Relaxed structures: Au

In pure Au, every Au atom was replaced by Ag or Sn. Each began in the structure of Au, and the atoms and the lattice relaxed within its symmetry.

Au (I4/mmm), relaxed in r2SCAN (VASP):
{"group": "I4/mmm", "cell": {"a": 3.507, "c": 2.887}, "sites": [["Au", "2a", 0, 0, 0]]}

Au (I4/mmm), relaxed in LDA (GPAW):
{"group": "I4/mmm", "cell": {"a": 3.444, "c": 2.868}, "sites": [["Au", "2a", 0, 0, 0]]}

Au (I4/mmm), relaxed in TPSS (VASP):
{"group": "I4/mmm", "cell": {"a": 3.472, "c": 2.92}, "sites": [["Au", "2a", 0, 0, 0]]}

Ag (I4/mmm), unstable to distortion according to a learned potential, relaxed in r2SCAN (VASP):
{"group": "I4/mmm", "cell": {"a": 3.358, "c": 3.093}, "sites": [["Ag", "2a", 0, 0, 0]]}

Sn (I4/mmm), relaxed in TPSS (VASP):
{"group": "I4/mmm", "cell": {"a": 3.962, "c": 3.433}, "sites": [["Sn", "2a", 0, 0, 0]]}
